Tetragonal Er4SmNi2Bi from first principles

The starting structure is that of Er5Ni2Sb (I4/mcm), with the Er on one of its sites replaced by Sm, and Sb replaced by Bi.

Method
VASP relaxed the atoms and the lattice in PBE, with PBE PAW potentials (Ni_pv, Sm_3, Er_3, Bi), a 520 eV cutoff, Gaussian smearing of 0.1 eV and 5×5×5 k-points along the computed cell's own vectors. The spins are collinear and spin–orbit coupling is left out, so no moment has an orbital part. An atom's moment is the part within a sphere round it, so the atoms' moments needn't add up to the cell's.

Computing times, on virtual CPUs of a shared server
Method | k-points | Work | Runs | Total CPU time
PBE (VASP) | 5×5×5 | 1 cell of 16 atoms, relaxed | 5 | 6.1 h
A total includes any relaxation, mostly from another method's geometry, and further runs for band edges, spin states, other properties or references, whose cells and meshes can differ.

The 4f electrons of Sm are frozen in the core, as in Sm³⁺, so no computed moment includes theirs. By Hund's rules the free ion has 0.71 μB, from spin and orbit together, and a crystal's field can lower that. The 4f electrons of Er are frozen in the core, as in Er³⁺, so no computed moment includes theirs. By Hund's rules the free ion has 9 μB, from spin and orbit together, and a crystal's field can lower that. The PBE formation energy is against the pure elements, each relaxed by the same method, and has no fitted corrections. In a test on known compounds, such values lay typically 0.05 eV per atom from measured enthalpies, and over 0.18 in one case of ten. It doesn't show whether the crystal is stable against other compounds.

Structure
The crystal is tetragonal (I4/mcm). Its 16-atom cell in extended XYZ format, in Å:
16
Lattice="-3.8373 3.8373 6.7142 3.8373 -3.8373 6.7142 3.8373 3.8373 -6.7142" pbc="T T T"
Ni 1.002 4.84 0
Ni 2.835 -1.002 6.714
Ni 2.835 1.002 0
Ni 1.002 2.835 6.714
Sm 0 0 6.714
Sm 0 0 0
Er 5.02 1.182 1.805
Er -1.182 2.655 4.909
Er -1.182 2.655 8.519
Er 2.655 1.182 8.519
Er 2.655 1.182 4.909
Er 5.02 1.182 -1.805
Er 1.182 2.655 -1.805
Er 1.182 2.655 1.805
Bi 0 0 10.071
Bi 0 0 3.357

Spin moments in μB, without the 4f electrons of Sm and Er, in the same order of atoms:
PBE: 0.00 0.00 0.00 0.00 0.00 0.00 0.00 0.00 0.00 0.00 0.00 0.00 0.00 0.00 0.00 0.00

Results
Property | Method and value
Net spin moment of the 16-atom cell, without the 4f electrons of Sm and Er | PBE gives 0.00 μB
Formation energy | PBE gives −0.447 eV/atom
Volume | PBE gives 24.72 Å³ per atom

In PBE the state given has no atom with a moment of 0.1 μB or more, and no gap or one of under 0.1 eV. Its spins started with sizes of 1.5 μB on Ni. The crystal was first relaxed from a start with parallel spins, and two other patterns of signs were then tried at that geometry. Both ended with much the same moments as the first. An order that wasn't tried may lie lower. The relaxation kept the symmetry of the atoms and their starting spins. Any distortions of under 0.02 Å were then averaged out.